Relaxed structures: Ga2AsBi

Hydrostatic pressure was applied to Ga2AsBi. The atoms and the lattice relaxed at each pressure.

Ga2AsBi (P-4m2), unstable to distortion according to a learned potential, relaxed in r2SCAN (our DFT code):
{"group": "P-4m2", "cell": {"a": 5.265, "c": 3.274}, "sites": [["As", "1d", 0, 0, 0.5], ["Bi", "1b", 0.5, 0.5, 0], ["Ga", "2g", 0, 0.5, 0.3583]]}

Ga2AsBi (P-4m2), unstable to distortion according to a learned potential, relaxed in PBEsol (our DFT code):
{"group": "P-4m2", "cell": {"a": 5.275, "c": 3.163}, "sites": [["As", "1d", 0, 0, 0.5], ["Bi", "1b", 0.5, 0.5, 0], ["Ga", "2g", 0, 0.5, 0.419]]}

Ga2AsBi (P-4m2), unstable to distortion according to a learned potential, relaxed in optB86b-vdW (VASP):
{"group": "P-4m2", "cell": {"a": 5.335, "c": 3.201}, "sites": [["As", "1d", 0, 0, 0.5], ["Bi", "1b", 0.5, 0.5, 0], ["Ga", "2g", 0, 0.5, 0.4056]]}

Ga2AsBi (P-4m2), unstable to distortion according to a learned potential, relaxed in SCAN (VASP):
{"group": "P-4m2", "cell": {"a": 5.281, "c": 3.239}, "sites": [["As", "1d", 0, 0, 0.5], ["Bi", "1b", 0.5, 0.5, 0], ["Ga", "2g", 0, 0.5, 0.3745]]}

Ga2AsBi (P-4m2), unstable to distortion according to a learned potential, relaxed in LDA (SIESTA):
{"group": "P-4m2", "cell": {"a": 5.269, "c": 3.145}, "sites": [["As", "1d", 0, 0, 0.5], ["Bi", "1b", 0.5, 0.5, 0], ["Ga", "2g", 0, 0.5, 0.4186]]}

Ga2AsBi (P-4m2), at 0.5 GPa, relaxed in r2SCAN (our DFT code):
{"group": "P-4m2", "cell": {"a": 5.257, "c": 3.254}, "sites": [["As", "1d", 0, 0, 0.5], ["Bi", "1b", 0.5, 0.5, 0], ["Ga", "2g", 0, 0.5, 0.3607]]}

Ga2AsBi (P-4m2), at 0.5 GPa, relaxed in PBEsol (our DFT code):
{"group": "P-4m2", "cell": {"a": 5.263, "c": 3.153}, "sites": [["As", "1d", 0, 0, 0.5], ["Bi", "1b", 0.5, 0.5, 0], ["Ga", "2g", 0, 0.5, 0.4181]]}

Ga2AsBi (P-4m2), at 0.5 GPa, relaxed in optB86b-vdW (VASP):
{"group": "P-4m2", "cell": {"a": 5.323, "c": 3.188}, "sites": [["As", "1d", 0, 0, 0.5], ["Bi", "1b", 0.5, 0.5, 0], ["Ga", "2g", 0, 0.5, 0.4073]]}

Ga2AsBi (P-4m2), at 0.5 GPa, relaxed in SCAN (VASP):
{"group": "P-4m2", "cell": {"a": 5.271, "c": 3.21}, "sites": [["As", "1d", 0, 0, 0.5], ["Bi", "1b", 0.5, 0.5, 0], ["Ga", "2g", 0, 0.5, 0.3658]]}

Ga2AsBi (P-4m2), at 0.5 GPa, relaxed in LDA (SIESTA):
{"group": "P-4m2", "cell": {"a": 5.258, "c": 3.136}, "sites": [["As", "1d", 0, 0, 0.5], ["Bi", "1b", 0.5, 0.5, 0], ["Ga", "2g", 0, 0.5, 0.4187]]}

Ga2AsBi (P-4m2), at 1 GPa, relaxed in r2SCAN (our DFT code):
{"group": "P-4m2", "cell": {"a": 5.249, "c": 3.235}, "sites": [["As", "1d", 0, 0, 0.5], ["Bi", "1b", 0.5, 0.5, 0], ["Ga", "2g", 0, 0.5, 0.3635]]}

Ga2AsBi (P-4m2), at 1 GPa, relaxed in PBEsol (our DFT code):
{"group": "P-4m2", "cell": {"a": 5.251, "c": 3.143}, "sites": [["As", "1d", 0, 0, 0.5], ["Bi", "1b", 0.5, 0.5, 0], ["Ga", "2g", 0, 0.5, 0.4197]]}

Ga2AsBi (P-4m2), at 1 GPa, relaxed in optB86b-vdW (VASP):
{"group": "P-4m2", "cell": {"a": 5.309, "c": 3.177}, "sites": [["As", "1d", 0, 0, 0.5], ["Bi", "1b", 0.5, 0.5, 0], ["Ga", "2g", 0, 0.5, 0.4092]]}

Ga2AsBi (P-4m2), at 1 GPa, relaxed in SCAN (VASP) (doubtful: the cells may differ in a second way, such as a distortion that only some of them made, so their differences needn't come from the stated change):
{"group": "P-4m2", "cell": {"a": 5.292, "c": 3.143}, "sites": [["As", "1d", 0, 0, 0.5], ["Bi", "1b", 0.5, 0.5, 0], ["Ga", "2g", 0, 0.5, 0.4158]]}

Ga2AsBi (P-4m2), at 1 GPa, relaxed in LDA (SIESTA):
{"group": "P-4m2", "cell": {"a": 5.248, "c": 3.125}, "sites": [["As", "1d", 0, 0, 0.5], ["Bi", "1b", 0.5, 0.5, 0], ["Ga", "2g", 0, 0.5, 0.4239]]}

Ga2AsBi (P-4m2), at 1.5 GPa, relaxed in r2SCAN (our DFT code):
{"group": "P-4m2", "cell": {"a": 5.242, "c": 3.217}, "sites": [["As", "1d", 0, 0, 0.5], ["Bi", "1b", 0.5, 0.5, 0], ["Ga", "2g", 0, 0.5, 0.3662]]}

Ga2AsBi (P-4m2), at 1.5 GPa, relaxed in PBEsol (our DFT code):
{"group": "P-4m2", "cell": {"a": 5.241, "c": 3.133}, "sites": [["As", "1d", 0, 0, 0.5], ["Bi", "1b", 0.5, 0.5, 0], ["Ga", "2g", 0, 0.5, 0.4214]]}

Ga2AsBi (P-4m2), at 1.5 GPa, relaxed in optB86b-vdW (VASP):
{"group": "P-4m2", "cell": {"a": 5.298, "c": 3.165}, "sites": [["As", "1d", 0, 0, 0.5], ["Bi", "1b", 0.5, 0.5, 0], ["Ga", "2g", 0, 0.5, 0.4124]]}

Ga2AsBi (P-4m2), at 1.5 GPa, relaxed in SCAN (VASP):
{"group": "P-4m2", "cell": {"a": 5.252, "c": 3.178}, "sites": [["As", "1d", 0, 0, 0.5], ["Bi", "1b", 0.5, 0.5, 0], ["Ga", "2g", 0, 0.5, 0.3662]]}

Ga2AsBi (P-4m2), at 1.5 GPa, relaxed in LDA (SIESTA):
{"group": "P-4m2", "cell": {"a": 5.237, "c": 3.118}, "sites": [["As", "1d", 0, 0, 0.5], ["Bi", "1b", 0.5, 0.5, 0], ["Ga", "2g", 0, 0.5, 0.423]]}

Ga2AsBi (P-4m2), at 2 GPa, relaxed in r2SCAN (our DFT code):
{"group": "P-4m2", "cell": {"a": 5.234, "c": 3.2}, "sites": [["As", "1d", 0, 0, 0.5], ["Bi", "1b", 0.5, 0.5, 0], ["Ga", "2g", 0, 0.5, 0.3693]]}

Ga2AsBi (P-4m2), at 2 GPa, relaxed in PBEsol (our DFT code):
{"group": "P-4m2", "cell": {"a": 5.23, "c": 3.123}, "sites": [["As", "1d", 0, 0, 0.5], ["Bi", "1b", 0.5, 0.5, 0], ["Ga", "2g", 0, 0.5, 0.4231]]}

Ga2AsBi (P-4m2), at 2 GPa, relaxed in optB86b-vdW (VASP):
{"group": "P-4m2", "cell": {"a": 5.287, "c": 3.154}, "sites": [["As", "1d", 0, 0, 0.5], ["Bi", "1b", 0.5, 0.5, 0], ["Ga", "2g", 0, 0.5, 0.4145]]}

Ga2AsBi (P-4m2), at 2 GPa, relaxed in SCAN (VASP) (doubtful: the cells may differ in a second way, such as a distortion that only some of them made, so their differences needn't come from the stated change):
{"group": "P-4m2", "cell": {"a": 5.265, "c": 3.131}, "sites": [["As", "1d", 0, 0, 0.5], ["Bi", "1b", 0.5, 0.5, 0], ["Ga", "2g", 0, 0.5, 0.4152]]}

Ga2AsBi (P-4m2), at 2 GPa, relaxed in LDA (SIESTA):
{"group": "P-4m2", "cell": {"a": 5.224, "c": 3.11}, "sites": [["As", "1d", 0, 0, 0.5], ["Bi", "1b", 0.5, 0.5, 0], ["Ga", "2g", 0, 0.5, 0.4199]]}
